Crystal record: Ta2Mo2Co11Ni (Amm2)

The starting structure is that of TaMoCo6 (P-6m2), with 1/12 of the Co replaced by Ni in one ordered arrangement.

The geometry is from PBEsol (VASP, 450 eV cutoff) under symmetry constraints. Values from the machine-learned potential MACE-MPA-0 follow a separate relaxation.

Computing times, on virtual CPUs of a shared server
Method | k-points | One run
PBEsol (VASP) | 4×8×8 | 4 min on 16 CPUs
MACE-MPA-0 | n/a | under 1 s on 1 CPU
One run is the wall time to compute the 16-atom cell from scratch, at fixed geometry with those k-points, plus any analysis of its bands, orbitals and charges, which differs between methods.

The density of states is a broadened average over interpolated bands, and can be 20% or more from the value at the Fermi level itself. Bulk Ta2Mo2Co11Ni was computed with parallel spins. At its relaxed geometry under PBEsol, one antiparallel start ends within 15 meV per magnetic atom, so the true order is left open.

Orthorhombic, Amm2 (No. 38), with a = 8.138 Å, b = 5.080 Å, c = 8.761 Å
Co 8f (0.249, 0.264, 0.421), 4c (0.251, 0, 0.158), 4e (1/2, 0.243, 0.082), 4d (0, 0.242, 0.081), 2a (0, 0, 0.837)
Ni 2b (1/2, 0, 0.838)
Mo 4c (0.247, 0, 0.665)
Ta 2b (1/2, 0, 0.335), 2a (0, 0, 0.333)

Property | Method and value
Formation energy (eV/atom) | PBEsol gives −0.194, MACE-MPA-0 gives −0.134
Spin moment per atom (μB) | PBEsol gives 0.16
Volume per atom (Å³) | PBEsol gives 11.32, MACE-MPA-0 gives 11.89
Bulk modulus (GPa) | MACE-MPA-0 gives 231
Density of states within 0.4 eV of E_F (states/eV per atom) | PBEsol gives 0.91

It has no band gap in PBEsol, and the states at the Fermi level are mainly Co d.

At 0 K, MACE-MPA-0 finds no imaginary vibration in a supercell of 64 atoms.